Relaxed structures: Ag3CuAl3

Films of Ag3CuAl3 with (110) faces were cut to different thicknesses. Each has the bulk's composition, and bare surfaces. The in-plane lattice was held at the bulk's, and all atoms relaxed.

Ag3CuAl3 (I4mm), relaxed in PBEsol:
{"group": "I4mm", "cell": {"a": 2.974, "c": 24.112}, "sites": [["Ag", "2a", 0, 0, 0.1361], ["Ag", "2a", 0, 0, 0.2844], ["Ag", "2a", 0, 0, 0.435], ["Al", "2a", 0, 0, 0.0105], ["Al", "2a", 0, 0, 0.7086], ["Al", "2a", 0, 0, 0.8598], ["Cu", "2a", 0, 0, 0.5656]]}

Ag3CuAl3 (I4mm), relaxed in r2SCAN+rVV10:
{"group": "I4mm", "cell": {"a": 2.968, "c": 24.281}, "sites": [["Ag", "2a", 0, 0, 0.1359], ["Ag", "2a", 0, 0, 0.2845], ["Ag", "2a", 0, 0, 0.4351], ["Al", "2a", 0, 0, 0.0106], ["Al", "2a", 0, 0, 0.7087], ["Al", "2a", 0, 0, 0.8599], ["Cu", "2a", 0, 0, 0.5653]]}

The (110) surface of Ag3CuAl3 (I4mm), 4.2 Å film, relaxed in r2SCAN:
14
Lattice="4.2086 0 0 -2.1043 12.2155 0 0 0 15.0936" pbc="T T F"
Ag 2.104 10.666 6.219
Al 0 12.213 6.315
Al 0 9.107 6.55
Ag 2.104 3.183 6.553
Ag 2.104 7.22 6.565
Cu 0 1.297 6.689
Al 0 5.176 6.704
Cu 2.104 1.297 8.404
Al 2.104 5.176 8.39
Ag 0 3.183 8.54
Ag 0 7.22 8.528
Al 2.104 9.107 8.544
Al -2.104 12.213 8.779
Ag 0 10.666 8.875

The (110) surface of Ag3CuAl3 (I4mm), 4.2 Å film, relaxed in PBEsol:
14
Lattice="4.2064 0 0 -2.1032 12.0549 0 0 0 15.0936" pbc="T T F"
Ag 2.103 10.45 6.328
Al 0 12.05 6.341
Ag 2.103 7.078 6.484
Al 0 8.831 6.479
Ag 2.103 3.267 6.582
Al 0 5.201 6.613
Cu 0 1.342 6.713
Cu 2.103 1.342 8.381
Ag 0 3.267 8.512
Al 2.103 5.201 8.481
Ag 0 7.078 8.61
Al 2.103 8.831 8.614
Ag 0 10.45 8.766
Al 2.103 12.05 8.753

The (110) surface of Ag3CuAl3 (I4mm), 4.2 Å film, relaxed in r2SCAN+rVV10:
14
Lattice="4.1948 0 0 -2.0974 12.1558 0 0 0 15.0936" pbc="T T F"
Al 2.097 0.013 6.323
Ag 2.097 10.594 6.272
Ag 2.097 7.155 6.533
Al 0 8.998 6.527
Ag 2.097 3.208 6.551
Cu 0 1.323 6.693
Al 0 5.176 6.667
Cu 2.097 1.323 8.401
Al 2.097 5.176 8.427
Ag 0 3.208 8.543
Ag 0 7.155 8.561
Al 2.097 8.998 8.566
Al 0 0.013 8.771
Ag 0 10.594 8.821

The (110) surface of Ag3CuAl3 (I4mm), 6.3 Å film, relaxed in r2SCAN:
21
Lattice="4.2086 0 0 -2.1043 12.2155 0 0 0 17.1873" pbc="T T F"
Al 2.104 0.215 6.321
Ag 2.104 10.687 6.339
Cu 0 1.449 6.528
Al 0 8.933 6.502
Ag 2.104 3.237 6.555
Ag 2.104 7.061 6.608
Al 0 5.079 6.662
Al 0 0.121 8.594
Cu 2.104 1.414 8.594
Ag 0 3.165 8.594
Al 2.104 5.105 8.594
Ag 0 7.092 8.594
Al 2.104 8.993 8.594
Ag 0 10.726 8.594
Al 0 5.079 10.525
Ag 2.104 3.237 10.632
Ag 2.104 7.061 10.579
Cu 0 1.449 10.659
Al 0 8.933 10.685
Ag 2.104 10.687 10.848
Al 2.104 0.215 10.866

The (110) surface of Ag3CuAl3 (I4mm), 6.3 Å film, relaxed in PBEsol:
21
Lattice="4.2064 0 0 -2.1032 12.0549 0 0 0 17.1873" pbc="T T F"
Al 2.103 0.201 6.324
Ag 2.103 10.52 6.349
Al 0 8.785 6.432
Cu 0 1.463 6.563
Ag 2.103 3.222 6.572
Al 0 5.036 6.583
Ag 2.103 6.958 6.58
Al 0 0.085 8.594
Cu 2.103 1.414 8.594
Ag 0 3.197 8.594
Al 2.103 5.07 8.594
Ag 0 7.002 8.594
Al 2.103 8.833 8.594
Ag 0 10.523 8.594
Cu 0 1.463 10.624
Ag 2.103 3.222 10.615
Al 0 5.036 10.604
Ag 2.103 6.958 10.607
Al 0 8.785 10.755
Ag 2.103 10.52 10.838
Al 2.103 0.201 10.863

The (110) surface of Ag3CuAl3 (I4mm), 6.3 Å film, relaxed in r2SCAN+rVV10:
21
Lattice="4.1948 0 0 -2.0974 12.1558 0 0 0 17.1873" pbc="T T F"
Al 2.097 0.215 6.326
Ag 2.097 10.624 6.357
Cu 0 1.462 6.544
Al 0 8.871 6.486
Ag 2.097 3.231 6.558
Al 0 5.063 6.63
Ag 2.097 7.019 6.599
Al 0 0.116 8.594
Cu 2.097 1.421 8.594
Ag 0 3.178 8.594
Al 2.097 5.086 8.594
Ag 0 7.05 8.594
Al 2.097 8.928 8.594
Ag 0 10.654 8.594
Cu 0 1.462 10.643
Ag 2.097 3.231 10.629
Al 0 5.063 10.557
Ag 2.097 7.019 10.589
Al 0 8.871 10.701
Ag 2.097 10.624 10.831
Al 2.097 0.215 10.861

The (110) surface of Ag3CuAl3 (I4mm), 8.4 Å film, relaxed in r2SCAN:
28
Lattice="4.2086 0 0 -2.1043 12.2155 0 0 0 19.2809" pbc="T T F"
Al 2.104 0.249 6.373
Cu 0 1.52 6.544
Ag 2.104 3.342 6.464
Al 0 5.115 6.518
Ag 2.104 6.964 6.535
Al 0 8.796 6.52
Ag 2.104 10.652 6.452
Cu 2.104 1.579 8.523
Al 0 0.248 8.616
Ag 0 3.283 8.599
Al 2.104 5.082 8.594
Ag 0 6.966 8.636
Al 2.104 8.834 8.575
Ag 0 10.662 8.589
Ag 2.104 6.966 10.645
Al 2.104 0.248 10.665
Ag 2.104 3.283 10.682
Al 0 5.082 10.687
Al 0 8.834 10.706
Ag 2.104 10.662 10.692
Cu 0 1.579 10.758
Cu 2.104 1.52 12.737
Ag 0 6.964 12.746
Ag 0 3.342 12.817
Al 2.104 5.115 12.763
Al 2.104 8.796 12.761
Ag 0 10.652 12.829
Al 0 0.249 12.908

The (110) surface of Ag3CuAl3 (I4mm), 8.4 Å film, relaxed in PBEsol:
28
Lattice="4.2064 0 0 -2.1032 12.0549 0 0 0 19.2809" pbc="T T F"
Al 2.103 0.25 6.376
Ag 2.103 3.316 6.47
Al 0 5.044 6.458
Ag 2.103 6.858 6.514
Al 0 8.662 6.472
Ag 2.103 10.51 6.479
Cu 0 1.53 6.563
Cu 2.103 1.585 8.528
Al 0 0.236 8.622
Ag 0 3.276 8.6
Al 2.103 5.028 8.582
Ag 0 6.862 8.62
Al 2.103 8.685 8.563
Ag 0 10.488 8.587
Al 2.103 0.236 10.659
Ag 2.103 3.276 10.681
Al 0 5.028 10.699
Ag 2.103 6.862 10.661
Al 0 8.685 10.718
Ag 2.103 10.488 10.694
Cu 0 1.585 10.753
Cu 2.103 1.53 12.718
Ag 0 3.316 12.811
Al 2.103 5.044 12.823
Ag 0 6.858 12.767
Al 2.103 8.662 12.809
Ag 0 10.51 12.802
Al 0 0.25 12.905

The (110) surface of Ag3CuAl3 (I4mm), 8.4 Å film, relaxed in r2SCAN+rVV10:
28
Lattice="4.1948 0 0 -2.0974 12.1558 0 0 0 19.2809" pbc="T T F"
Al 2.097 0.251 6.379
Ag 2.097 3.326 6.471
Al 0 5.088 6.501
Ag 2.097 6.927 6.534
Al 0 8.747 6.51
Ag 2.097 10.597 6.468
Cu 0 1.528 6.554
Cu 2.097 1.579 8.532
Al 0 0.244 8.615
Ag 0 3.277 8.603
Al 2.097 5.061 8.591
Ag 0 6.927 8.634
Al 2.097 8.781 8.576
Ag 0 10.602 8.592
Ag 2.097 6.927 10.647
Al 2.097 0.244 10.666
Cu 0 1.579 10.749
Ag 2.097 3.277 10.678
Al 0 5.061 10.69
Al 0 8.781 10.705
Ag 2.097 10.602 10.689
Cu 2.097 1.528 12.727
Ag 0 6.927 12.747
Ag 0 3.326 12.81
Al 2.097 5.088 12.78
Al 2.097 8.747 12.771
Ag 0 10.597 12.813
Al 0 0.251 12.902

The (110) surface of Ag3CuAl3 (I4mm), 10.5 Å film, relaxed in r2SCAN:
35
Lattice="4.2086 0 0 -2.1043 12.2155 0 0 0 21.3746" pbc="T T F"
Al 2.104 0.201 6.346
Ag 2.104 10.643 6.413
Cu 0 1.474 6.542
Ag 2.104 3.318 6.454
Al 0 5.138 6.501
Ag 2.104 7.016 6.527
Al 0 8.837 6.497
Cu 2.104 1.549 8.498
Al 0 0.216 8.61
Ag 0 3.294 8.56
Al 2.104 5.099 8.567
Ag 0 6.975 8.642
Al 2.104 8.844 8.575
Ag 0 10.67 8.604
Al 2.104 0.309 10.687
Cu 0 1.617 10.687
Ag 2.104 3.281 10.687
Al 0 5.054 10.687
Ag 2.104 6.958 10.687
Al 0 8.825 10.687
Ag 2.104 10.644 10.687
Ag 0 6.975 12.732
Al 0 0.216 12.764
Ag 0 3.294 12.815
Al 2.104 5.099 12.808
Al 2.104 8.844 12.8
Ag 0 10.67 12.771
Cu 2.104 1.549 12.876
Cu 0 1.474 14.832
Ag 2.104 7.016 14.848
Ag 2.104 3.318 14.92
Al 0 5.138 14.874
Al 0 8.837 14.878
Al 2.104 0.201 15.028
Ag 2.104 10.643 14.961

The (110) surface of Ag3CuAl3 (I4mm), 10.5 Å film, relaxed in PBEsol:
35
Lattice="4.2064 0 0 -2.1032 12.0549 0 0 0 21.3746" pbc="T T F"
Al 2.103 0.209 6.343
Al 0 8.705 6.445
Ag 2.103 10.498 6.426
Cu 0 1.495 6.548
Ag 2.103 3.296 6.475
Al 0 5.061 6.464
Ag 2.103 6.901 6.522
Cu 2.103 1.542 8.511
Al 0 0.204 8.601
Ag 0 3.269 8.571
Al 2.103 5.035 8.576
Ag 0 6.882 8.628
Al 2.103 8.714 8.562
Ag 0 10.509 8.592
Al 2.103 0.284 10.687
Cu 0 1.594 10.687
Ag 2.103 3.24 10.687
Al 0 4.998 10.687
Ag 2.103 6.869 10.687
Al 0 8.704 10.687
Ag 2.103 10.497 10.687
Ag 0 6.882 12.746
Al 0 0.204 12.774
Ag 0 3.269 12.804
Al 2.103 5.035 12.799
Al 2.103 8.714 12.812
Ag 0 10.509 12.783
Cu 2.103 1.542 12.864
Cu 0 1.495 14.827
Ag 2.103 3.296 14.899
Al 0 5.061 14.91
Ag 2.103 6.901 14.852
Al 0 8.705 14.929
Ag 2.103 10.498 14.949
Al 2.103 0.209 15.031

The (110) surface of Ag3CuAl3 (I4mm), 10.5 Å film, relaxed in r2SCAN+rVV10:
35
Lattice="4.1948 0 0 -2.0974 12.1558 0 0 0 21.3746" pbc="T T F"
Al 2.097 0.209 6.353
Ag 2.097 10.589 6.433
Ag 2.097 3.306 6.469
Al 0 5.109 6.497
Ag 2.097 6.971 6.535
Al 0 8.783 6.49
Cu 0 1.489 6.553
Cu 2.097 1.547 8.511
Al 0 0.214 8.609
Ag 0 3.282 8.573
Al 2.097 5.073 8.576
Ag 0 6.939 8.646
Al 2.097 8.795 8.577
Ag 0 10.612 8.604
Al 2.097 0.298 10.687
Cu 0 1.606 10.687
Ag 2.097 3.262 10.687
Al 0 5.033 10.687
Ag 2.097 6.925 10.687
Al 0 8.782 10.687
Ag 2.097 10.592 10.687
Ag 0 6.939 12.729
Al 0 0.214 12.766
Ag 0 3.282 12.801
Al 2.097 5.073 12.799
Al 2.097 8.795 12.798
Ag 0 10.612 12.771
Cu 2.097 1.547 12.864
Cu 0 1.489 14.821
Ag 2.097 6.971 14.84
Ag 2.097 3.306 14.906
Al 0 5.109 14.878
Al 0 8.783 14.885
Ag 2.097 10.589 14.942
Al 2.097 0.209 15.022
